Relaxed structures: TiV5W2

In TiV5W2, every Ti atom was replaced by Zr, Hf or Ta. Each began in the structure of TiV5W2, and the atoms and the lattice relaxed within its symmetry.

TiV5W2 (I4/mmm), relaxed in LDA (GPAW):
{"group": "I4/mmm", "cell": {"a": 6.018, "c": 6.008}, "sites": [["Ti", "2a", 0, 0, 0], ["V", "2b", 0, 0, 0.5], ["V", "8f", 0.25, 0.25, 0.25], ["W", "4c", 0, 0.5, 0]]}

TiV5W2 (I4/mmm), relaxed in rMS-RPBEl (VASP):
{"group": "I4/mmm", "cell": {"a": 6.13, "c": 6.121}, "sites": [["Ti", "2a", 0, 0, 0], ["V", "2b", 0, 0, 0.5], ["V", "8f", 0.25, 0.25, 0.25], ["W", "4c", 0, 0.5, 0]]}

ZrV5W2 (I4/mmm), relaxed in PBEsol (our DFT code):
{"group": "I4/mmm", "cell": {"a": 6.165, "c": 6.12}, "sites": [["V", "2b", 0, 0, 0.5], ["V", "8f", 0.25, 0.25, 0.25], ["W", "4c", 0, 0.5, 0], ["Zr", "2a", 0, 0, 0]]}

ZrV5W2 (I4/mmm), relaxed in r2SCAN+SOC (our DFT code):
{"group": "I4/mmm", "cell": {"a": 6.215, "c": 6.16}, "sites": [["V", "2b", 0, 0, 0.5], ["V", "8f", 0.25, 0.25, 0.25], ["W", "4c", 0, 0.5, 0], ["Zr", "2a", 0, 0, 0]]}

ZrV5W2 (I4/mmm), relaxed in HSE06 (our DFT code):
{"group": "I4/mmm", "cell": {"a": 6.216, "c": 6.098}, "sites": [["V", "2b", 0, 0, 0.5], ["V", "8f", 0.25, 0.25, 0.25], ["W", "4c", 0, 0.5, 0], ["Zr", "2a", 0, 0, 0]]}

ZrV5W2 (I4/mmm), relaxed in HISS (our DFT code):
{"group": "I4/mmm", "cell": {"a": 6.316, "c": 5.92}, "sites": [["V", "2b", 0, 0, 0.5], ["V", "8f", 0.25, 0.25, 0.25], ["W", "4c", 0, 0.5, 0], ["Zr", "2a", 0, 0, 0]]}

HfV5W2 (I4/mmm), relaxed in PBEsol (our DFT code):
{"group": "I4/mmm", "cell": {"a": 6.158, "c": 6.123}, "sites": [["Hf", "2a", 0, 0, 0], ["V", "2b", 0, 0, 0.5], ["V", "8f", 0.25, 0.25, 0.25], ["W", "4c", 0, 0.5, 0]]}

HfV5W2 (I4/mmm), relaxed in r2SCAN+SOC (our DFT code):
{"group": "I4/mmm", "cell": {"a": 6.204, "c": 6.158}, "sites": [["Hf", "2a", 0, 0, 0], ["V", "2b", 0, 0, 0.5], ["V", "8f", 0.25, 0.25, 0.25], ["W", "4c", 0, 0.5, 0]]}

HfV5W2 (I4/mmm), relaxed in HSE06 (our DFT code):
{"group": "I4/mmm", "cell": {"a": 6.21, "c": 6.114}, "sites": [["Hf", "2a", 0, 0, 0], ["V", "2b", 0, 0, 0.5], ["V", "8f", 0.25, 0.25, 0.25], ["W", "4c", 0, 0.5, 0]]}

HfV5W2 (I4/mmm), relaxed in HISS (our DFT code):
{"group": "I4/mmm", "cell": {"a": 6.235, "c": 6.067}, "sites": [["Hf", "2a", 0, 0, 0], ["V", "2b", 0, 0, 0.5], ["V", "8f", 0.25, 0.25, 0.25], ["W", "4c", 0, 0.5, 0]]}

TaV5W2 (I4/mmm), relaxed in PBEsol (our DFT code):
{"group": "I4/mmm", "cell": {"a": 6.106, "c": 6.091}, "sites": [["Ta", "2a", 0, 0, 0], ["V", "2b", 0, 0, 0.5], ["V", "8f", 0.25, 0.25, 0.25], ["W", "4c", 0, 0.5, 0]]}

TaV5W2 (I4/mmm), relaxed in LDA (GPAW):
{"group": "I4/mmm", "cell": {"a": 6.054, "c": 6.037}, "sites": [["Ta", "2a", 0, 0, 0], ["V", "2b", 0, 0, 0.5], ["V", "8f", 0.25, 0.25, 0.25], ["W", "4c", 0, 0.5, 0]]}

TaV5W2 (I4/mmm), relaxed in rMS-RPBEl (VASP):
{"group": "I4/mmm", "cell": {"a": 6.154, "c": 6.139}, "sites": [["Ta", "2a", 0, 0, 0], ["V", "2b", 0, 0, 0.5], ["V", "8f", 0.25, 0.25, 0.25], ["W", "4c", 0, 0.5, 0]]}

TaV5W2 (I4/mmm), relaxed in r2SCAN+SOC (our DFT code):
{"group": "I4/mmm", "cell": {"a": 6.146, "c": 6.131}, "sites": [["Ta", "2a", 0, 0, 0], ["V", "2b", 0, 0, 0.5], ["V", "8f", 0.25, 0.25, 0.25], ["W", "4c", 0, 0.5, 0]]}

TaV5W2 (I4/mmm), relaxed in HSE06 (our DFT code):
{"group": "I4/mmm", "cell": {"a": 6.131, "c": 6.106}, "sites": [["Ta", "2a", 0, 0, 0], ["V", "2b", 0, 0, 0.5], ["V", "8f", 0.25, 0.25, 0.25], ["W", "4c", 0, 0.5, 0]]}

TaV5W2 (I4/mmm), relaxed in HISS (our DFT code):
{"group": "I4/mmm", "cell": {"a": 6.125, "c": 6.072}, "sites": [["Ta", "2a", 0, 0, 0], ["V", "2b", 0, 0, 0.5], ["V", "8f", 0.25, 0.25, 0.25], ["W", "4c", 0, 0.5, 0]]}
